Relaxed structures: LaNi4Cu

A uniaxial stress strained LaNi4Cu along [0001]. Positive strain is tensile. The atoms and the rest of the lattice relaxed, so that the only stress is the imposed one.

LaNi4Cu (P-6m2), spin-polarized, relaxed in PBEsol (VASP):
{"group": "P-6m2", "cell": {"a": 4.952, "c": 3.929}, "sites": [["Cu", "1a", 0, 0, 0], ["La", "1e", "2/3", "1/3", 0], ["Ni", "1c", "1/3", "2/3", 0], ["Ni", "3k", 0.1677, 0.3354, 0.5]]}

LaNi4Cu (P-6m2), +0.5% uniaxial strain along [0001], spin-polarized, relaxed in PBEsol (VASP):
{"group": "P-6m2", "cell": {"a": 4.945, "c": 3.949}, "sites": [["Cu", "1a", 0, 0, 0], ["La", "1e", "2/3", "1/3", 0], ["Ni", "1c", "1/3", "2/3", 0], ["Ni", "3k", 0.1677, 0.3354, 0.5]]}

LaNi4Cu (P-6m2), +1% uniaxial strain along [0001], spin-polarized, relaxed in PBEsol (VASP):
{"group": "P-6m2", "cell": {"a": 4.937, "c": 3.968}, "sites": [["Cu", "1a", 0, 0, 0], ["La", "1e", "2/3", "1/3", 0], ["Ni", "1c", "1/3", "2/3", 0], ["Ni", "3k", 0.1677, 0.3354, 0.5]]}

LaNi4Cu (P-6m2), +1.5% uniaxial strain along [0001], spin-polarized, relaxed in PBEsol (VASP):
{"group": "P-6m2", "cell": {"a": 4.93, "c": 3.988}, "sites": [["Cu", "1a", 0, 0, 0], ["La", "1e", "2/3", "1/3", 0], ["Ni", "1c", "1/3", "2/3", 0], ["Ni", "3k", 0.1677, 0.3353, 0.5]]}

LaNi4Cu (P-6m2), +1.5% uniaxial strain along [0001], other dimensions held, spin-polarized, relaxed in PBEsol (VASP):
{"group": "P-6m2", "cell": {"a": 4.952, "c": 3.988}, "sites": [["Cu", "1a", 0, 0, 0], ["La", "1e", "2/3", "1/3", 0], ["Ni", "1c", "1/3", "2/3", 0], ["Ni", "3k", 0.1677, 0.3354, 0.5]]}
